Relaxed structures: WMo3N4

The amount of Bi in WMo3N4 was varied, by putting it in place of one Mo atom (site 1 of 2) in cells of 32 and 16 atoms. In each cell the atoms and the lattice relaxed.

Bi substituting for Mo (site 1 of 2) in WMo3N4 (P-3m1), 8.33% Bi, relaxed in PBEsol (VASP):
{"group": "P3m1", "cell": {"a": 5.747, "c": 11.477}, "sites": [["Bi", "1a", 0, 0, 0.2483], ["Mo", "1a", 0, 0, 0.7518], ["Mo", "1a", 0, 0, 0.9962], ["Mo", "3d", 0.0142, 0.5071, 0.9962], ["Mo", "3d", 0.5007, 0.0015, 0.248], ["Mo", "3d", 0.5012, 0.0024, 0.7514], ["N", "1b", "1/3", "2/3", 0.1323], ["N", "1b", "1/3", "2/3", 0.3658], ["N", "1c", "2/3", "1/3", 0.6235], ["N", "1c", "2/3", "1/3", 0.8728], ["N", "3d", 0.1669, 0.3338, 0.6335], ["N", "3d", 0.1672, 0.3344, 0.8672], ["N", "3d", 0.3505, 0.1753, 0.3918], ["N", "3d", 0.3522, 0.1761, 0.1091], ["W", "1a", 0, 0, 0.5049], ["W", "3d", 0.0161, 0.508, 0.5041]]}

Bi substituting for Mo (site 1 of 2) in WMo3N4 (P-3m1), 16.7% Bi, relaxed in PBEsol (VASP):
16
Lattice="1.4447 -2.5025 0.0001 1.4447 2.5025 -0.0001 -0.0003 -0.0008 24.1326" pbc="T T T"
N 1.433 -0.934 0.601
Bi 1.428 -0.933 3.004
N 1.433 -0.936 5.46
W 1.433 2.401 6.643
N 1.433 0.732 8.159
Mo 1.433 2.401 9.488
N 1.433 0.732 10.86
Mo 1.433 2.401 12.285
N 1.433 -0.936 13.728
Mo 1.433 2.401 15.077
N 1.433 -0.936 16.459
W 1.433 2.401 17.905
N 1.433 0.733 19.335
Mo 1.433 2.401 20.735
N 1.433 0.733 22.033
Mo 1.433 2.402 23.561
